Relaxed structures: CeO2

A uniaxial stress strained CeO2 along [110]. Positive strain is tensile. The atoms and the rest of the lattice relaxed, so that the only stress is the imposed one.

CeO2 (Fm-3m), +0.8% uniaxial strain along [110], relaxed in r2SCAN (VASP):
{"group": "Immm", "cell": {"a": 3.826, "b": 3.874, "c": 5.43}, "sites": [["Ce", "2a", 0, 0, 0], ["O", "4j", 0, 0.5, 0.2497]]}

CeO2 (Fm-3m), +0.8% uniaxial strain along [110], relaxed in PBEsol (VASP):
{"group": "Immm", "cell": {"a": 3.801, "b": 3.847, "c": 5.392}, "sites": [["Ce", "2a", 0, 0, 0], ["O", "4j", 0, 0.5, 0.2497]]}

CeO2 (Fm-3m), +1.6% uniaxial strain along [110], relaxed in r2SCAN (VASP):
{"group": "Immm", "cell": {"a": 3.809, "b": 3.905, "c": 5.424}, "sites": [["Ce", "2a", 0, 0, 0], ["O", "4j", 0, 0.5, 0.2495]]}

CeO2 (Fm-3m), +1.6% uniaxial strain along [110], relaxed in PBEsol (VASP):
{"group": "Immm", "cell": {"a": 3.785, "b": 3.878, "c": 5.386}, "sites": [["Ce", "2a", 0, 0, 0], ["O", "4j", 0, 0.5, 0.2493]]}

CeO2 (Fm-3m), +2.4% uniaxial strain along [110], relaxed in r2SCAN (VASP):
{"group": "Immm", "cell": {"a": 3.793, "b": 3.935, "c": 5.419}, "sites": [["Ce", "2a", 0, 0, 0], ["O", "4j", 0, 0.5, 0.2493]]}

CeO2 (Fm-3m), +2.4% uniaxial strain along [110], relaxed in PBEsol (VASP):
{"group": "Immm", "cell": {"a": 3.77, "b": 3.908, "c": 5.38}, "sites": [["Ce", "2a", 0, 0, 0], ["O", "4j", 0, 0.5, 0.249]]}

CeO2 (Fm-3m), +2.4% uniaxial strain along [110], other dimensions held, relaxed in r2SCAN (VASP):
{"group": "Immm", "cell": {"a": 3.843, "b": 3.935, "c": 5.435}, "sites": [["Ce", "2a", 0, 0, 0], ["O", "4j", 0, 0.5, 0.2497]]}

CeO2 (Fm-3m), +2.4% uniaxial strain along [110], other dimensions held, relaxed in PBEsol (VASP):
{"group": "Immm", "cell": {"a": 3.817, "b": 3.908, "c": 5.398}, "sites": [["Ce", "2a", 0, 0, 0], ["O", "4j", 0, 0.5, 0.2496]]}
